Monoclinic Rb3NaAuICl2 from first principles

Rb3NaAuICl2 was modelled from Rb4AuICl2 (P2/m) by replacing 25% of the Rb by K in an ordered pattern, then replacing K by Na.

Structure relaxed by r2SCAN in our DFT code. Relaxed separately: the hybrid HSE06 (VASP) and PBEsol (our DFT code).

Computing times, on virtual CPUs of a shared AMD EPYC server
Method | k-points | One run
r2SCAN (our DFT code) | 3×6×3 | 81 s on 1 CPU
PBEsol (our DFT code) | 3×6×3 | 40 s on 1 CPU
r2SCAN+D3(BJ)-ATM (our DFT code) | 3×6×3 | 40 s on 1 CPU
HSE06 (VASP) | 2×4×2 | not given
One run is the wall time to compute the 8-atom cell from scratch, at fixed geometry with those k-points, plus any analysis of its bands, orbitals and charges, which differs between methods. Semilocal runs correct the energies, forces and stresses of HSE06 (VASP) for a coarse k-mesh, and a single run's time leaves them out.

Spin-orbit coupling is left out of the properties listed below, though the crystal holds I. The formation energy's elemental references include the I2 molecule. The HSE06 k-mesh is coarse, which can put its gap about 0.05 eV off.

Property | r2SCAN | HSE06 | PBEsol
Band gap (eV) | 3.39 | 3.54 | 3.01
Formation energy (eV/atom) | −1.553 | −1.417 | −1.339
Volume per atom (Å³) | 37.14 | 38.33 | 35.89
Mean static permittivity | 7.8 | n/a | 8.2
Bulk modulus (GPa) | n/a | n/a | 15
Harmonic-mean electron mass (m_e) | n/a | 0.647 | 0.643

In r2SCAN the gap is indirect; the valence edge is mainly Au s. TM in the program VASP has no result, as its relaxation didn't settle in 14 steps.

At 0 K, r2SCAN finds no imaginary vibration at the zone centre.

{"space_group": "Pm (No. 6)", "abc_angstrom": [8.156, 4.65, 8.323], "angles": [90, 109.72, 90], "sites": [["Cl", "1b", 0.0228, 0.5, 0.5234], ["Cl", "1a", 0.4867, 0, 0.5139], ["Na", "1a", 0.2431, 0, 0.7214], ["Rb", "1a", 0.763, 0, 0.2702], ["Rb", "1b", 0.2495, 0.5, 0.2739], ["Rb", "1b", 0.753, 0.5, 0.7344], ["I", "1b", 0.4669, 0.5, 0.9718], ["Au", "1a", 0.015, 0, 0.991]]}